Computed properties of Mg2GeSnO6 (Cc)

Mg2GeSnO6 was built from Mg2GeSiO6 (Cc; itself made from MgSiO3 by substitution) by replacing Si by Sn.

How was it computed?
r2SCAN: meta-GGA DFT (VASP), gave the structure
PBE: plane-wave DFT (VASP), relaxed for itself
SevenNet-l3i5+D3(BJ): machine-learned potential, relaxed for itself

Computing times, on virtual CPUs of a shared server
Method | k-points | One run
r2SCAN (VASP) | 3×3×4 | not given
r2SCAN (GPAW) | 3×3×4 | 8.8 min on 8 CPUs
PBE (VASP) | 3×3×4 | not given
MS2 (GPAW) | 3×3×4 | 7.8 min on 8 CPUs
SevenNet-l3i5+D3(BJ) | n/a | 2 s on 1 CPU
One run is the wall time to compute the 20-atom cell from scratch, at fixed geometry with those k-points, plus any analysis of its bands, orbitals and charges, which differs between methods.

Where are the atoms?
The crystal is monoclinic, Cc (No. 9), with a = 10.936 Å, b = 9.106 Å, c = 5.550 Å, β = 113.2°. Its sites are O 4a (0.3631, 0.072, 0.184), 4a (0.3936, 0.730, 0.350), 4a (0.1174, 0.247, 0.149), 4a (0.1513, 0.547, 0.349), 4a (0.0975, 0.083, 0.651), 4a (0.3838, 0.405, 0.336); Mg 4a (0.4966, 0.250, 0.252), 4a (0.4977, 0.594, 0.237); Sn 4a (0.2892, 0.099, 0.797); Ge 4a (0.2098, 0.408, 0.194).

What does the calculation predict?
Property | Method and value
Band gap (eV) | r2SCAN gives 2.70, PBE gives 1.97
Formation energy (eV/atom) | r2SCAN gives −2.220, PBE gives −2.003, SevenNet-l3i5+D3(BJ) gives −2.058
Volume per atom (Å³) | r2SCAN gives 12.70, PBE gives 13.23, SevenNet-l3i5+D3(BJ) gives 12.89
Bulk modulus (GPa) | SevenNet-l3i5+D3(BJ) gives 89

In r2SCAN the gap is indirect; the valence edge is mainly O p; the conduction edge is mainly O p, O s and Sn s. The force field rigid-ion Morse has no result, as it relaxes the crystal to another structure.

What is known of its stability?
At 0 K, SevenNet-l3i5+D3(BJ) finds no imaginary vibration in a supercell of 40 atoms.